Magnetic moments of Hf9Fe6CoIn14 (Fm-3m)

The starting structure is that of Zr9Co7In14 (Fm-3m), with the Co on one of its sites replaced by Fe, and Zr replaced by Hf.

VASP relaxed the atoms and the lattice in PBE, with PBE PAW potentials (Fe_pv, Co, In_d, Hf_pv), a 520 eV cutoff, Gaussian smearing of 0.1 eV and 4×4×4 k-points along the computed cell's own vectors. The spins are collinear and spin–orbit coupling is left out, so no moment has an orbital part. An atom's moment is the part within a sphere round it, so the atoms' moments needn't add up to the cell's.

Computing times, on virtual CPUs of a shared Intel Xeon server
Method | k-points | Work | Runs | Total CPU time
PBE (VASP) | 4×4×4 | 1 cell of 30 atoms, relaxed | 5 | 11 h
A total includes any relaxation, mostly from another method's geometry, and further runs for band edges, spin states, other properties or references, whose cells and meshes can differ.

The PBE formation energy is against the pure elements, each relaxed by the same method, and has no fitted corrections. In a test on known compounds, such values lay typically 0.05 eV per atom from measured enthalpies, and over 0.18 in one case of ten. It doesn't show whether the crystal is stable against other compounds.

The crystal is cubic (Fm-3m). Its 30-atom cell in extended XYZ format, in Å:
30
Lattice="0 6.6524 6.6524 6.6524 0 6.6524 6.6524 6.6524 0" pbc="T T T"
Fe 6.652 6.652 10.377
Fe 6.652 2.928 6.652
Fe 10.377 6.652 6.652
Fe 6.652 6.652 2.928
Fe 6.652 10.377 6.652
Fe 2.928 6.652 6.652
Co 0 0 0
In 6.652 4.383 8.922
In 8.922 6.652 8.922
In 4.383 6.652 4.383
In 8.922 8.922 6.652
In 6.652 4.383 4.383
In 4.383 8.922 6.652
In 8.922 4.383 6.652
In 6.652 8.922 4.383
In 8.922 6.652 4.383
In 4.383 4.383 6.652
In 6.652 8.922 8.922
In 4.383 6.652 8.922
In 3.326 3.326 3.326
In 9.979 9.979 9.979
Hf 5.071 1.581 5.071
Hf 11.723 8.234 8.234
Hf 11.723 11.723 11.723
Hf 1.581 5.071 5.071
Hf 6.652 6.652 6.652
Hf 8.234 8.234 11.723
Hf 1.581 1.581 1.581
Hf 8.234 11.723 8.234
Hf 5.071 5.071 1.581

Spin moments in μB, in the same order of atoms:
PBE: 0.00 0.00 0.00 0.00 0.00 0.00 0.00 0.00 0.00 0.00 0.00 0.00 0.00 0.00 0.00 0.00 0.00 0.00 0.00 0.00 0.00 0.00 0.00 0.00 0.00 0.00 0.00 0.00 0.00 0.00

Property | Method and value
Net spin moment of the 30-atom cell | PBE gives 0.00 μB
Formation energy | PBE gives −0.207 eV/atom
Volume | PBE gives 19.63 Å³ per atom

In PBE the state given has no atom with a moment of 0.1 μB or more, and no gap or one of under 0.1 eV. Its spins started with sizes of 3 μB on Fe and 2.5 μB on Co. The crystal was first relaxed from a start with parallel spins, and two other patterns of signs were then tried at that geometry. Both ended with much the same moments as the first. An order that wasn't tried may lie lower. The relaxation kept the symmetry of the atoms and their starting spins. Any distortions of under 0.02 Å were then averaged out.